Relaxed structures: LiSr2CoN2

One point defect at a time was put into LiSr2CoN2: N vacancy; Co vacancy; Li-on-Co antisite. The perfect cell has 24 atoms. Its lattice was held, and the atoms relaxed.

LiSr2CoN2 (P42/mnm), spin-polarized, relaxed in PBE (VASP):
{"group": "P4_2/mnm", "cell": {"a": 5.398, "c": 7.376}, "sites": [["Co", "2a", 0, 0, 0], ["Li", "2b", 0, 0, 0.5], ["N", "4g", 0.2356, 0.7644, 0], ["Sr", "4d", 0, 0.5, 0.25]]}

A neutral N vacancy in LiSr2CoN2 (P42/mnm), 24-atom cell, spin-polarized, relaxed in PBE (VASP):
{"group": "Imm2", "cell": {"a": 7.634, "b": 14.752, "c": 7.634}, "sites": [["Co", "2a", 0, 0, 0.5034], ["Co", "2b", 0, 0.5, 0.4966], ["Co", "4d", 0, 0.2486, 0.9978], ["Li", "2a", 0, 0, 0.0224], ["Li", "2b", 0, 0.5, 0.997], ["Li", "4d", 0, 0.2436, 0.501], ["N", "2a", 0, 0, 0.2767], ["N", "2b", 0, 0.5, 0.2602], ["N", "2b", 0, 0.5, 0.7328], ["N", "8e", 0.2353, 0.2488, 0.9974], ["Sr", "8e", 0.2441, 0.3723, 0.248], ["Sr", "8e", 0.2474, 0.3743, 0.7491]]}

A neutral Co vacancy in LiSr2CoN2 (P42/mnm), 24-atom cell, spin-polarized, relaxed in PBE (VASP):
{"group": "Immm", "cell": {"a": 7.634, "b": 7.634, "c": 14.752}, "sites": [["Co", "2b", 0, 0.5, 0.5], ["Co", "4i", 0, 0, 0.2553], ["Li", "2a", 0, 0, 0], ["Li", "2c", 0, 0, 0.5], ["Li", "4j", 0, 0.5, 0.2588], ["N", "4g", 0, 0.2429, 0], ["N", "4h", 0, 0.2639, 0.5], ["N", "8m", 0.235, 0, 0.2529], ["Sr", "16o", 0.2399, 0.2467, 0.1217]]}

A neutral Li-on-Co antisite in LiSr2CoN2 (P42/mnm), 24-atom cell, spin-polarized, relaxed in PBE (VASP):
{"group": "Immm", "cell": {"a": 7.634, "b": 7.634, "c": 14.752}, "sites": [["Co", "2b", 0, 0.5, 0.5], ["Co", "4i", 0, 0, 0.2567], ["Li", "2a", 0, 0, 0], ["Li", "2c", 0, 0, 0.5], ["Li", "2d", 0, 0.5, 0], ["Li", "4j", 0, 0.5, 0.2495], ["N", "4g", 0, 0.2545, 0], ["N", "4h", 0, 0.2646, 0.5], ["N", "8m", 0.2366, 0, 0.256], ["Sr", "16o", 0.2473, 0.2413, 0.1245]]}
